Relaxed structures: CdZn2SSe2

In CdZn2SSe2, a fraction x of the S atoms was replaced by Te. Every composition used one cell of 12 atoms with 2 of these sites, and the atoms and the lattice relaxed.

CdZn2SSe2 (Cm), relaxed in PBEsol (our DFT code):
{"group": "Cm", "cell": {"a": 13.345, "b": 3.993, "c": 5.707, "beta": 115.03}, "sites": [["Cd", "2a", 0.161, 0.5, 0.6495], ["S", "2a", 0.4907, 0, 0.2251], ["Se", "2a", 0.1662, 0, 0.9485], ["Se", "2a", 0.3437, 0.5, 0.5816], ["Zn", "2a", 0.3417, 0, 0.3334], ["Zn", "2a", 0.4967, 0.5, 0.0118]]}

CdZn2SSe2 (started in Cm), relaxed in LDA (CP2K):
12
Lattice="-2.3945 3.9609 5.1327 -2.3946 -3.9611 5.1327 6.622 1.9806 0.0011" pbc="T T T"
Zn 6.546 1.98 0.062
Se 3.164 1.981 2.984
Cd 0.582 1.981 3.339
Se -0.073 0.001 4.873
Se -0.073 3.962 4.873
Zn 4.151 1.98 5.195
S 3.562 0 6.282
S 3.562 3.96 6.282
Zn 1.333 0 6.843
Zn 1.333 3.961 6.843
Se 0.769 1.981 8.117
Cd -1.812 1.981 8.471

Cd2Zn4TeSSe4 (P1), relaxed in PBEsol (our DFT code):
12
Lattice="-2.4811 4.0878 5.2712 -2.4825 -4.0909 5.273 6.8112 2.0459 -0.0238" pbc="T T T"
Zn 3.619 -0.002 1.769
Se 3.183 2.052 3.026
Cd 0.561 2.046 3.435
Cd 0.717 -2.055 3.588
Se -0.053 0.004 4.994
Se -0.107 4.08 4.964
Zn 4.298 -1.881 5.229
Zn 4.308 1.892 5.215
S 3.638 0.005 6.446
Te 3.655 4.092 6.455
Zn 1.346 -0.006 7.014
Se 0.783 2.033 8.304

Cd2Zn4TeSSe4 (P1), relaxed in r2SCAN (our DFT code):
12
Lattice="-2.5007 4.1141 5.3121 -2.503 -4.1179 5.3139 6.8612 2.0599 -0.0264" pbc="T T T"
Zn 3.647 -0.001 1.783
Se 3.208 2.065 3.047
Cd 0.563 2.061 3.461
Cd 0.723 -2.07 3.619
Se -0.057 0.004 5.035
Se -0.111 4.107 5.008
Zn 4.329 -1.897 5.265
Zn 4.337 1.908 5.25
S 3.659 0.004 6.485
Te 3.678 4.119 6.504
Zn 1.352 -0.005 7.064
Se 0.79 2.047 8.367

Cd2Zn4TeSSe4 (P1), relaxed in LDA (CP2K):
12
Lattice="-2.4621 4.0551 5.2338 -2.4635 -4.0585 5.2358 6.7604 2.0296 -0.0231" pbc="T T T"
Zn 3.591 -0.002 1.758
Se 3.164 2.036 3.004
Cd 0.562 2.031 3.418
Cd 0.714 -2.04 3.561
Se -0.11 4.05 4.933
Se -0.053 0.002 4.963
Zn 4.263 -1.864 5.192
Zn 4.276 1.874 5.177
S 3.608 0.005 6.396
Te 3.625 4.059 6.405
Zn 1.338 -0.006 6.965
Se 0.783 2.015 8.245

CdZn2TeSe2 (Cm), relaxed in PBEsol (our DFT code):
{"group": "Cm", "cell": {"a": 13.827, "b": 4.183, "c": 5.945, "beta": 115.09}, "sites": [["Cd", "2a", 0.325, 0, 0.3343], ["Se", "2a", 0.1605, 0, 0.8953], ["Se", "2a", 0.3324, 0.5, 0.6096], ["Te", "2a", 0.0081, 0.5, 0.2469], ["Zn", "2a", 0.0022, 0, 0.9801], ["Zn", "2a", 0.1718, 0.5, 0.6837]]}

CdZn2TeSe2 (Cm), relaxed in r2SCAN (our DFT code):
{"group": "Cm", "cell": {"a": 13.922, "b": 4.214, "c": 5.991, "beta": 115.06}, "sites": [["Cd", "2a", 0.3248, 0, 0.3345], ["Se", "2a", 0.1603, 0, 0.8947], ["Se", "2a", 0.3325, 0.5, 0.6107], ["Te", "2a", 0.0083, 0.5, 0.2467], ["Zn", "2a", 0.0023, 0, 0.9802], ["Zn", "2a", 0.1718, 0.5, 0.6832]]}

CdZn2TeSe2 (started in Cm), relaxed in LDA (CP2K):
12
Lattice="-2.527 4.1519 5.3326 -2.5271 -4.1517 5.3324 6.8988 2.0759 -0.0406" pbc="T T T"
Zn 3.667 0 1.788
Se 3.237 2.076 3.034
Cd 0.687 -2.075 3.635
Cd 0.687 2.076 3.635
Se -0.077 0 5.028
Se -0.077 4.152 5.028
Zn 4.403 2.076 5.162
Te 3.674 0 6.52
Te 3.674 4.152 6.52
Zn 1.14 0 7.121
Se 0.71 2.076 8.367
Zn 1.876 2.076 10.495
